Orthorhombic Na2Bi2O2SSe from first principles

Na2Bi2O2SSe was built from Ag2Bi2O2SSe (P4mm) by replacing Ag by Na, then rearranging the S and Se atoms into a pattern of space group Cmm2.

How was it computed?
r2SCAN: meta-GGA DFT (VASP), gave the structure
HSE06: hybrid DFT (VASP), at the r2SCAN geometry

Computing times, on virtual CPUs of a shared Intel Xeon server
Method | k-points | One run
r2SCAN (VASP) | 4×4×2 | not given
r2SCAN (GPAW) | 4×4×2 | 23 min on 8 CPUs
SCAN+rVV10 (VASP) | 4×4×2 | not given
M06-SX (VASP) | 2×2×1 | not given
HSE06 (VASP) | 2×2×1 | not given
One run is the wall time to compute the 24-atom cell from scratch, at fixed geometry with those k-points, plus any analysis of its bands, orbitals and charges, which differs between methods.

A machine-learned potential finds that this structure, once disturbed, distorts and gains at least 34 meV per atom. Spin-orbit coupling is left out of the properties listed below, though the crystal holds Bi. The formation energy's elemental references include the S8 molecule.

Where are the atoms?
data_Na2Bi2O2SSe
_symmetry_space_group_name_H-M 'Cmm2'
_symmetry_Int_Tables_number 35
_cell_length_a 5.717
_cell_length_b 17.139
_cell_length_c 9.387
_cell_angle_alpha 90
_cell_angle_beta 90
_cell_angle_gamma 90
loop_
_atom_site_label
_atom_site_fract_x
_atom_site_fract_y
_atom_site_fract_z
O1 0.2487 0.0833 0.4851
O2 0.25 0.25 0.4847
S1 0 0.336 0.1853
Se1 0 0 0.1853
Se2 0 0.1691 0.7871
S2 0 0.5 0.7873
Na1 0.257 0.0835 0.9834
Na2 0.25 0.25 0.0019
Bi1 0 0.1669 0.358
Bi2 0 0.5 0.356
Bi3 0 0.3338 0.614
Bi4 0 0 0.613

What is known of its stability?
At 0 K, the machine-learned potential SevenNet-0 finds it unstable, with imaginary vibration at the zone centre (down to 39i cm⁻¹).

What does the calculation predict?
Method | Band gap (eV) | Formation energy (eV/atom) | Volume per atom (Å³) | Harmonic-mean electron mass (m_e)
r2SCAN | 1.41 | −1.057 | 19.16 | 0.263
HSE06 | 1.82 | n/a | n/a | n/a

In r2SCAN the gap is indirect; the valence edge is mainly Se p and S p; the conduction edge is mainly Bi p.